Relaxed structures: BaMnFeAs2

One point defect at a time was put into BaMnFeAs2: Fe vacancy; As vacancy. The perfect cell has 25 atoms. Its lattice was held, and the atoms relaxed.

BaMnFeAs2 (I-4m2), spin-polarized, relaxed in PBEsol (doubtful):
{"group": "I-4m2", "cell": {"a": 3.93, "c": 12.814}, "sites": [["As", "4e", 0, 0, 0.3533], ["Ba", "2a", 0, 0, 0], ["Fe", "2d", 0, 0.5, 0.75], ["Mn", "2c", 0, 0.5, 0.25]]}

A neutral Fe vacancy in BaMnFeAs2 (I-4m2), 25-atom cell, spin-polarized, relaxed in r2SCAN:
{"group": "I-4", "cell": {"a": 9.305, "c": 12.876}, "sites": [["As", "4e", 0, 0, 0.3568], ["As", "8g", 0.1013, 0.6977, 0.1401], ["As", "8g", 0.1027, 0.7076, 0.8541], ["Ba", "2a", 0, 0, 0], ["Ba", "8g", 0.1002, 0.6971, 0.5079], ["Fe", "8g", 0.0949, 0.2031, 0.2491], ["Mn", "2c", 0, 0.5, 0.25], ["Mn", "8g", 0.1037, 0.1986, 0.7493]]}

A neutral Fe vacancy in BaMnFeAs2 (I-4m2), 25-atom cell, spin-polarized, relaxed in PBEsol (doubtful):
{"group": "I-4", "cell": {"a": 8.788, "c": 12.814}, "sites": [["As", "4e", 0, 0, 0.1447], ["As", "8g", 0.0996, 0.6997, 0.6511], ["As", "8g", 0.1001, 0.6981, 0.3554], ["Ba", "2b", 0, 0, 0.5], ["Ba", "8g", 0.1012, 0.6989, 0.9982], ["Fe", "8g", 0.1014, 0.1996, 0.2516], ["Mn", "2c", 0, 0.5, 0.25], ["Mn", "8g", 0.102, 0.1962, 0.7501]]}

A neutral As vacancy in BaMnFeAs2 (I-4m2), 25-atom cell, spin-polarized, relaxed in PBEsol (doubtful):
24
Lattice="-3.9302 -7.8605 0 -7.8605 3.9302 0 1.9651 -5.8954 -6.4068" pbc="T T T"
Ba -1.96 -9.795 -6.375
Ba -1.97 -5.926 -6.375
As 0 -3.93 -4.596
As -7.859 -7.852 -4.518
As -3.933 -7.852 -4.488
As -7.857 -3.939 -4.488
As -3.932 -3.939 -4.518
Mn -3.861 -9.839 -3.186
Fe -5.897 -7.906 -3.238
Fe -1.965 -7.86 -3.217
Fe -5.894 -3.885 -3.238
Fe -1.971 -3.909 -3.236
Mn -7.929 -1.952 -3.186
Mn -3.93 -1.965 -3.231
Fe -5.89 -0.021 -3.236
Mn -7.27 -5.905 -3.043
Mn -4.52 -5.886 -3.043
As -9.645 -5.913 -1.968
As -2.146 -5.878 -1.968
As -5.902 -1.966 -1.908
As -1.958 -1.964 -1.908
Ba -7.865 -3.899 -0.009
Ba -7.86 0 -0.018
Ba -7.856 3.899 -0.009
